Relaxed structures: Hf4Ti3N7

The amount of O in Hf4Ti3N7 was varied, by putting it in place of one N atom (site 7 of 7) in cells of 42 and 14 atoms. In each cell the atoms and the lattice relaxed.

Hf4Ti3N7 (R3m), relaxed in PBEsol:
{"group": "R3m", "cell": {"a": 3.108, "c": 52.918}, "sites": [["Hf", "3a", 0, 0, 0.1458], ["Hf", "3a", 0, 0, 0.2846], ["Hf", "3a", 0, 0, 0.429], ["Hf", "3a", 0, 0, 0.712], ["N", "3a", 0, 0, 0.0705], ["N", "3a", 0, 0, 0.2151], ["N", "3a", 0, 0, 0.3542], ["N", "3a", 0, 0, 0.5037], ["N", "3a", 0, 0, 0.6424], ["N", "3a", 0, 0, 0.7875], ["N", "3a", 0, 0, 0.9267], ["Ti", "3a", 0, 0, 0.5702], ["Ti", "3a", 0, 0, 0.86], ["Ti", "3a", 0, 0, 0.9984]]}

Hf4Ti3N7 (R3m), relaxed in HSE06:
{"group": "R3m", "cell": {"a": 3.114, "c": 53.177}, "sites": [["Hf", "3a", 0, 0, 0.1458], ["Hf", "3a", 0, 0, 0.2846], ["Hf", "3a", 0, 0, 0.429], ["Hf", "3a", 0, 0, 0.7119], ["N", "3a", 0, 0, 0.0704], ["N", "3a", 0, 0, 0.2152], ["N", "3a", 0, 0, 0.3541], ["N", "3a", 0, 0, 0.5037], ["N", "3a", 0, 0, 0.6423], ["N", "3a", 0, 0, 0.7876], ["N", "3a", 0, 0, 0.9266], ["Ti", "3a", 0, 0, 0.57], ["Ti", "3a", 0, 0, 0.8602], ["Ti", "3a", 0, 0, 0.9983]]}

O substituting for N (site 7 of 7) in Hf4Ti3N7 (R3m), 4.76% O, relaxed in r2SCAN:
42
Lattice="0.0005 5.4171 0.0002 4.6916 -2.7081 0.0002 -1.5652 -0.9037 -17.7833" pbc="T T T"
N 1.562 0.902 -16.651
N -0.002 3.61 -16.651
O 3.127 -1.806 -16.618
Hf 0.047 -0.029 -15.319
Hf 3.127 0.056 -15.319
Hf 1.515 2.68 -15.319
N 1.576 -0.911 -14.028
N -0.013 1.798 -14.026
N 3.127 1.821 -14.028
Hf 3.126 -1.806 -12.691
Hf 1.565 0.9 -12.67
Hf -0.001 3.614 -12.67
N -0.007 0.002 -11.326
N 3.126 -0.007 -11.326
N 1.571 2.712 -11.327
Hf 1.562 -0.902 -10.005
Hf 0 1.806 -10.01
Hf 3.128 1.804 -10.005
N 3.126 -1.806 -8.713
N 1.564 0.904 -8.715
N 0.001 3.611 -8.715
Ti 0 -0.003 -7.465
Ti 3.125 0.002 -7.465
Ti 1.568 2.711 -7.462
N 1.563 -0.903 -6.308
N 0 1.806 -6.32
N 3.127 1.806 -6.308
Ti 3.137 -1.8 -5.159
Ti 1.555 0.905 -5.161
Ti -0.003 3.603 -5.161
N 0 0.014 -3.906
N 3.14 -0.007 -3.906
N 1.551 2.701 -3.905
Hf 1.564 -0.902 -2.644
Hf 3.128 1.806 -2.644
Hf 0 1.805 -2.55
N 3.136 -1.8 -1.297
N 1.554 0.909 -1.296
N 0.001 3.6 -1.296
Ti 3.002 0.072 -0.126
Ti 1.69 2.781 -0.128
Ti -0.001 5.273 -0.126

O substituting for N (site 7 of 7) in Hf4Ti3N7 (R3m), 4.76% O, relaxed in PBEsol:
42
Lattice="0.0006 5.3812 0.0001 4.6605 -2.6901 0.0001 -1.5545 -0.8975 -17.6834" pbc="T T T"
N 1.552 0.897 -16.572
N -0.001 3.586 -16.572
O 3.107 -1.794 -16.55
Hf 0.042 -0.025 -15.239
Hf 3.107 0.049 -15.239
Hf 1.511 2.666 -15.239
N 1.562 -0.903 -13.946
N -0.009 1.788 -13.944
N 3.107 1.805 -13.946
Hf 3.106 -1.794 -12.618
Hf 1.555 0.895 -12.598
Hf -0.001 3.589 -12.598
N -0.006 0.002 -11.265
N 3.106 -0.006 -11.264
N 1.56 2.694 -11.265
Hf 1.552 -0.896 -9.943
Hf 0 1.794 -9.948
Hf 3.108 1.792 -9.943
N 3.106 -1.794 -8.645
N 1.553 0.898 -8.646
N 0.001 3.586 -8.646
Ti 0 -0.003 -7.427
Ti 3.105 0.002 -7.427
Ti 1.557 2.693 -7.424
N 1.553 -0.897 -6.271
N 0.001 1.794 -6.281
N 3.107 1.794 -6.271
Ti 3.113 -1.79 -5.123
Ti 1.548 0.897 -5.125
Ti -0.003 3.582 -5.125
N 0 0.013 -3.899
N 3.118 -0.006 -3.899
N 1.542 2.684 -3.899
Hf 1.553 -0.896 -2.626
Hf 3.108 1.794 -2.626
Hf 0 1.793 -2.548
N 3.118 -1.787 -1.282
N 1.542 0.904 -1.28
N 0.001 3.574 -1.28
Ti 2.989 0.067 -0.127
Ti 1.672 2.759 -0.129
Ti 0 5.246 -0.127

O substituting for N (site 7 of 7) in Hf4Ti3N7 (R3m), 4.76% O, relaxed in HSE06:
42
Lattice="0.0007 5.4007 0 4.6775 -2.6998 0 -1.5593 -0.9002 -17.7348" pbc="T T T"
O 3.118 -1.8 -16.591
N 1.558 0.9 -16.616
N 0 3.599 -16.616
Hf 0.05 -0.03 -15.282
Hf 3.117 0.058 -15.282
Hf 1.511 2.672 -15.282
N 1.574 -0.909 -13.995
N -0.013 1.793 -13.99
N 3.119 1.818 -13.995
Hf 3.117 -1.801 -12.652
Hf 1.563 0.897 -12.629
Hf 0 3.605 -12.629
N -0.008 0.004 -11.285
N 3.118 -0.008 -11.285
N 1.569 2.706 -11.286
Hf 1.558 -0.898 -9.968
Hf 0.001 1.801 -9.979
Hf 3.12 1.799 -9.968
N 3.118 -1.8 -8.668
N 1.559 0.902 -8.67
N 0.002 3.599 -8.67
Ti 0 0 -7.432
Ti 3.118 0.001 -7.432
Ti 1.565 2.704 -7.426
N 1.559 -0.901 -6.289
N 0.001 1.801 -6.309
N 3.118 1.801 -6.289
Ti 3.137 -1.789 -5.15
Ti 1.541 0.905 -5.154
Ti -0.005 3.582 -5.154
N 0 0.022 -3.911
N 3.138 -0.01 -3.911
N 1.539 2.689 -3.91
Hf 1.559 -0.899 -2.664
Hf 3.12 1.8 -2.664
Hf 0 1.8 -2.528
N 3.119 -1.8 -1.292
N 1.558 0.902 -1.29
N 0.001 3.599 -1.29
Ti 2.973 0.084 -0.131
Ti 1.706 2.785 -0.134
Ti 0 5.233 -0.131

O substituting for N (site 7 of 7) in Hf4Ti3N7 (R3m), 14.3% O, relaxed in r2SCAN:
14
Lattice="1.5617 2.7049 0 -1.5617 2.7049 0 0 -1.8033 17.8409" pbc="T T T"
O 0 1.803 1.13
Hf 0 3.607 2.534
N 0 0 3.795
Hf 0 1.803 5.117
N 0 3.607 6.485
Hf 0 0 7.814
N 0 1.803 9.101
Ti 0 3.607 10.354
N 0 0 11.511
Ti 0 1.803 12.65
N 0 3.607 13.914
Hf 0 0 15.235
N 0 1.803 16.535
Ti 0 3.607 17.633

O substituting for N (site 7 of 7) in Hf4Ti3N7 (R3m), 14.3% O, relaxed in PBEsol:
14
Lattice="1.5517 2.6877 0 -1.5517 2.6877 0 0 -1.7918 17.7316" pbc="T T T"
O 0 1.792 1.109
Hf 0 3.584 2.504
N 0 0 3.768
Hf 0 1.792 5.09
N 0 3.584 6.443
Hf 0 0 7.769
N 0 1.792 9.064
Ti 0 3.584 10.289
N 0 0 11.442
Ti 0 1.792 12.579
N 0 3.584 13.817
Hf 0 0 15.137
N 0 1.792 16.443
Ti 0 3.584 17.532

O substituting for N (site 7 of 7) in Hf4Ti3N7 (R3m), 14.3% O, relaxed in HSE06:
14
Lattice="1.5559 2.6949 0 -1.5559 2.6949 0 0 -1.7966 17.8125" pbc="T T T"
O 0 1.797 1.112
Hf 0 3.593 2.524
N 0 0 3.79
Hf 0 1.797 5.111
N 0 3.593 6.482
Hf 0 0 7.808
N 0 1.797 9.109
Ti 0 3.593 10.352
N 0 0 11.498
Ti 0 1.797 12.627
N 0 3.593 13.875
Hf 0 0 15.215
N 0 1.797 16.51
Ti 0 3.593 17.583
